Crystal record: Nb4WMo3 (I4/mmm)

Nb4WMo3 was modelled from Nb4WMo3 (P4/mmm) by rearranging the Mo and W atoms into a pattern of space group I4/mmm.

How was it computed?
The geometry is from r2SCAN (VASP, 450 eV cutoff) under symmetry constraints. Values from PBEsol (VASP) and the machine-learned potential PET-MAD-S 1.6 follow a separate relaxation.

Computing times, on virtual CPUs of a shared Intel Xeon server
Method | k-points | One run
r2SCAN (VASP) | 7×7×7 | 3.5 min on 16 CPUs
PBEsol (VASP) | 7×7×7 | 2.8 min on 8 CPUs
OFR2 (VASP) | 7×7×7 | 3.9 min on 8 CPUs
PET-MAD-S 1.6 | n/a | under 1 s on 1 CPU
One run is the wall time to compute the 16-atom cell from scratch, at fixed geometry with those k-points, plus any analysis of its bands, orbitals and charges, which differs between methods.

The density of states is a broadened average over interpolated bands, and can be 20% or more from the value at the Fermi level itself.

What does the calculation predict?
Property | r2SCAN | PBEsol | PET-MAD-S 1.6
Formation energy (eV/atom) | −0.115 | −0.113 | −0.068
Volume per atom (Å³) | 16.72 | 16.34 | 16.91
Bulk modulus (GPa) | n/a | n/a | 150
Density of states within 0.4 eV of E_F (states/eV per atom) | 0.68 | 0.68 | n/a

It has no band gap in r2SCAN, and the states at the Fermi level are mainly Mo d and Nb d.

What is known of its stability?
At 0 K, PET-MAD-S 1.6 finds no imaginary vibration in a supercell of 64 atoms.

Where are the atoms?
The crystal is tetragonal (I4/mmm). Its primitive cell in POSCAR format:
Nb4WMo3
1.0
-3.2197 3.2197 0
-3.2197 -3.2197 0
3.2197 0 12.9028
Nb Mo W
8 6 2
Direct
0.0629 0.0629 0.1257
0.5629 0.5629 0.1257
0.4381 0.4381 0.8763
0.9381 0.9381 0.8763
0.1881 0.1881 0.3763
0.6881 0.6881 0.3763
0.3129 0.3129 0.6257
0.8129 0.8129 0.6257
0.2505 0.7505 0.501
0.7505 0.2505 0.501
0.1254 0.6254 0.2508
0.3756 0.8756 0.7512
0.0001 0.5001 0.0002
0.5009 0.0009 0.0018
0.6256 0.1256 0.2512
0.8754 0.3754 0.7508